Relaxed structures: Pd3Al

In Pd3Al, every Al atom was replaced by Ga or Cd. Each began in the structure of Pd3Al, and the atoms and the lattice relaxed within its symmetry.

Pd3Al (P63/mmc), unstable to distortion according to a learned potential, relaxed in PBEsol (VASP):
{"group": "P6_3/mmc", "cell": {"a": 5.501, "c": 4.362}, "sites": [["Al", "2c", "1/3", "2/3", 0.25], ["Pd", "6h", 0.1685, 0.337, 0.75]]}

Pd3Al (P63/mmc), unstable to distortion according to a learned potential, relaxed in r2SCAN+rVV10 (our DFT code):
{"group": "P6_3/mmc", "cell": {"a": 5.517, "c": 4.364}, "sites": [["Al", "2c", "1/3", "2/3", 0.25], ["Pd", "6h", 0.1689, 0.3379, 0.75]]}

Pd3Al (P63/mmc), unstable to distortion according to a learned potential, relaxed in OFR2 (VASP):
{"group": "P6_3/mmc", "cell": {"a": 5.508, "c": 4.361}, "sites": [["Al", "2c", "1/3", "2/3", 0.25], ["Pd", "6h", 0.1687, 0.3374, 0.75]]}

Pd3Al (P63/mmc), unstable to distortion according to a learned potential, relaxed in HSE06 (our DFT code):
{"group": "P6_3/mmc", "cell": {"a": 5.556, "c": 4.358}, "sites": [["Al", "2c", "1/3", "2/3", 0.25], ["Pd", "6h", 0.1696, 0.3391, 0.75]]}

Pd3Al (P63/mmc), unstable to distortion according to a learned potential, relaxed in HISS (our DFT code):
{"group": "P6_3/mmc", "cell": {"a": 5.552, "c": 4.352}, "sites": [["Al", "2c", "1/3", "2/3", 0.25], ["Pd", "6h", 0.1698, 0.3397, 0.75]]}

Pd3Ga (P63/mmc), unstable to distortion according to a learned potential, relaxed in r2SCAN (our DFT code):
{"group": "P6_3/mmc", "cell": {"a": 5.554, "c": 4.397}, "sites": [["Ga", "2c", "1/3", "2/3", 0.25], ["Pd", "6h", 0.1687, 0.3373, 0.75]]}

Pd3Ga (P63/mmc), unstable to distortion according to a learned potential, relaxed in r2SCAN+rVV10 (our DFT code):
{"group": "P6_3/mmc", "cell": {"a": 5.526, "c": 4.382}, "sites": [["Ga", "2c", "1/3", "2/3", 0.25], ["Pd", "6h", 0.1685, 0.3371, 0.75]]}

Pd3Ga (P63/mmc), unstable to distortion according to a learned potential, relaxed in OFR2 (VASP):
{"group": "P6_3/mmc", "cell": {"a": 5.515, "c": 4.377}, "sites": [["Ga", "2c", "1/3", "2/3", 0.25], ["Pd", "6h", 0.1683, 0.3366, 0.75]]}

Pd3Ga (P63/mmc), unstable to distortion according to a learned potential, relaxed in HSE06 (our DFT code):
{"group": "P6_3/mmc", "cell": {"a": 5.573, "c": 4.385}, "sites": [["Ga", "2c", "1/3", "2/3", 0.25], ["Pd", "6h", 0.1691, 0.3381, 0.75]]}

Pd3Ga (P63/mmc), unstable to distortion according to a learned potential, relaxed in HISS (our DFT code):
{"group": "P6_3/mmc", "cell": {"a": 5.566, "c": 4.375}, "sites": [["Ga", "2c", "1/3", "2/3", 0.25], ["Pd", "6h", 0.1694, 0.3389, 0.75]]}

Pd3Cd (P63/mmc), relaxed in r2SCAN (our DFT code):
{"group": "P6_3/mmc", "cell": {"a": 5.635, "c": 4.629}, "sites": [["Cd", "2c", "1/3", "2/3", 0.25], ["Pd", "6h", 0.1655, 0.331, 0.75]]}

Pd3Cd (P63/mmc), relaxed in r2SCAN+rVV10 (our DFT code):
{"group": "P6_3/mmc", "cell": {"a": 5.602, "c": 4.608}, "sites": [["Cd", "2c", "1/3", "2/3", 0.25], ["Pd", "6h", 0.1655, 0.331, 0.75]]}

Pd3Cd (P63/mmc), relaxed in OFR2 (VASP):
{"group": "P6_3/mmc", "cell": {"a": 5.602, "c": 4.603}, "sites": [["Cd", "2c", "1/3", "2/3", 0.25], ["Pd", "6h", 0.165, 0.3301, 0.75]]}

Pd3Cd (P63/mmc), relaxed in HSE06 (our DFT code):
{"group": "P6_3/mmc", "cell": {"a": 5.659, "c": 4.631}, "sites": [["Cd", "2c", "1/3", "2/3", 0.25], ["Pd", "6h", 0.1661, 0.3322, 0.75]]}

Pd3Cd (P63/mmc), relaxed in HISS (our DFT code):
{"group": "P6_3/mmc", "cell": {"a": 5.655, "c": 4.628}, "sites": [["Cd", "2c", "1/3", "2/3", 0.25], ["Pd", "6h", 0.1664, 0.3329, 0.75]]}

Pd3Ga (P63/mmc), held on the lattice of Pd3Al, relaxed in r2SCAN (our DFT code):
{"group": "P6_3/mmc", "cell": {"a": 5.541, "c": 4.376}, "sites": [["Ga", "2c", "1/3", "2/3", 0.25], ["Pd", "6h", 0.1687, 0.3374, 0.75]]}

Pd3Ga (P63/mmc), held on the lattice of Pd3Al, relaxed in PBEsol (VASP):
{"group": "P6_3/mmc", "cell": {"a": 5.501, "c": 4.362}, "sites": [["Ga", "2c", "1/3", "2/3", 0.25], ["Pd", "6h", 0.1681, 0.3363, 0.75]]}

Pd3Ga (P63/mmc), held on the lattice of Pd3Al, relaxed in r2SCAN+rVV10 (our DFT code):
{"group": "P6_3/mmc", "cell": {"a": 5.517, "c": 4.364}, "sites": [["Ga", "2c", "1/3", "2/3", 0.25], ["Pd", "6h", 0.1686, 0.3371, 0.75]]}

Pd3Ga (P63/mmc), held on the lattice of Pd3Al, relaxed in OFR2 (VASP):
{"group": "P6_3/mmc", "cell": {"a": 5.507, "c": 4.362}, "sites": [["Ga", "2c", "1/3", "2/3", 0.25], ["Pd", "6h", 0.1683, 0.3367, 0.75]]}

Pd3Ga (P63/mmc), held on the lattice of Pd3Al, relaxed in HSE06 (our DFT code):
{"group": "P6_3/mmc", "cell": {"a": 5.556, "c": 4.358}, "sites": [["Ga", "2c", "1/3", "2/3", 0.25], ["Pd", "6h", 0.1691, 0.3382, 0.75]]}

Pd3Ga (P63/mmc), held on the lattice of Pd3Al, relaxed in HISS (our DFT code):
{"group": "P6_3/mmc", "cell": {"a": 5.553, "c": 4.352}, "sites": [["Ga", "2c", "1/3", "2/3", 0.25], ["Pd", "6h", 0.1695, 0.3389, 0.75]]}
